Hexagonal Y3Ni2CuAl3 from first principles

The starting structure is a calculated one from the Open Quantum Materials Database.

Structure relaxed by r2SCAN in our DFT code. Also run on that structure: the hybrid HSE06 (our DFT code). Relaxed separately: PBEsol (our DFT code) and the machine-learned potential MACE-MPA-0.

Computing times, on virtual CPUs of a shared AMD EPYC server
Method | k-points | One run
r2SCAN (our DFT code) | 6×6×9 | 83 s on 1 CPU
r2SCAN (VASP) | 6×6×9 | not given
PBEsol (our DFT code) | 6×6×9 | 45 s on 1 CPU
r2SCAN (our DFT code, second run) | 6×6×9 | 2.7 min on 1 CPU
HSE06 (our DFT code) | 6×6×9 | 2.5 min on 8 CPUs
MACE-MPA-0 | n/a | under 1 s on 1 CPU
One run is the wall time to compute the 9-atom cell from scratch, at fixed geometry with those k-points, plus any analysis of its bands, orbitals and charges, which differs between methods.

The properties listed below are for a state with no moment on Ni. HSE06 tends to make a metal's bands too wide and its moments too large, so a GGA is often nearer to measurement. The density of states is a broadened average over interpolated bands, and can be 20% or more from the value at the Fermi level itself.

{"space_group": "P-62m (No. 189)", "abc_angstrom": [6.931, 6.931, 3.96], "angles": [90, 90, 120], "sites": [["Al", "3g", 0, 0.2367, 0.5], ["Ni", "2d", 0.3333, 0.6667, 0.5], ["Cu", "1a", 0, 0, 0], ["Y", "3f", 0, 0.5811, 0]]}

Property | r2SCAN | HSE06 | PBEsol | MACE-MPA-0
Formation energy (eV/atom) | −0.559 | n/a | −0.553 | −0.548
Volume per atom (Å³) | 18.30 | n/a | 17.87 | 18.56
Bulk modulus (GPa) | n/a | n/a | 97 | 83
Density of states at E_F (states/eV per atom) | 0.61 | 0.48 | 0.68 | n/a
Shear modulus (GPa) | n/a | n/a | 40 | 42
Debye temperature from elasticity (K) | n/a | n/a | 347 | 353
Highest phonon at Γ (cm⁻¹) | n/a | n/a | 296 | 260

It has no band gap in r2SCAN. It has none in HSE06 either.

At 0 K, PBEsol finds no imaginary vibration at the zone centre.